SrMg2Si2 (P-3m1)

This crystal was built from SrAl2Si2 (P-3m1) by replacing Al by Mg.

How was it computed?
PBEsol: plane-wave DFT, gave the structure
PET-OMAD-S: machine-learned potential, relaxed for itself

Computing times, on virtual CPUs of a shared Intel Xeon (Granite Rapids) server
Method | k-points | One run
PBEsol | 11×11×5 | 11 s on 1 CPU
r2SCAN | 11×11×5 | 23 s on 1 CPU
PET-OMAD-S | n/a | under 1 s on 1 CPU
One run is the wall time to compute the 5-atom cell from scratch, at fixed geometry with those k-points, plus any analysis of its bands, orbitals and charges, which differs between methods.

The plasma energy is the unscreened one, from the bands' slopes on the Fermi surface, which was sampled on a fine grid of its own, and not on the k-mesh. It is not the plasmon's energy, which is shifted by transitions between bands. Among metals that have been measured, Drude fits to optical data mostly come within 10% of such values for simple and noble metals. They are up to about 40% lower for transition metals and their compounds, and lower still for strongly correlated ones. The mean over directions is a root mean square. The product ρλ of resistivity and mean free path follows from the Fermi surface alone, which was sampled on a fine grid of its own, and not on the k-mesh. It assumes one mean free path λ for all electrons, and gives neither ρ nor λ by itself. The smaller it is, the less resistivity a thin film's or wire's surfaces add. As a guide to real films it is rough: among metals that have been measured, fits to resistivity against thickness match it for some, and are larger for most, at times tenfold. The mean over directions is a harmonic one.

What does the calculation predict?
Formation energy (eV/atom): PBEsol gives −0.067, PET-OMAD-S gives −0.058
Volume per atom (Å³): PBEsol gives 25.36, PET-OMAD-S gives 25.48
Drude plasma energy (mean over directions), in eV: PBEsol gives 4.20
Resistivity times mean free path, ρλ (mean over directions), in 10⁻¹⁶ Ω m²: PBEsol gives 12.6

It has no band gap in PBEsol, and the states at the Fermi level are mainly Si p.

What is known of its stability?
At 0 K, PBEsol finds almost no stiffness against one strain.

Where are the atoms?
The crystal is trigonal (P-3m1). Its primitive cell in extended XYZ format, in Å:
5
Lattice="4.4305 0 0 -2.2152 3.8369 0 0 0 7.4589" pbc="T T T"
Mg 2.215 1.279 2.783
Mg 0 2.558 4.675
Si 2.215 1.279 5.523
Si 0 2.558 1.935
Sr 0 0 0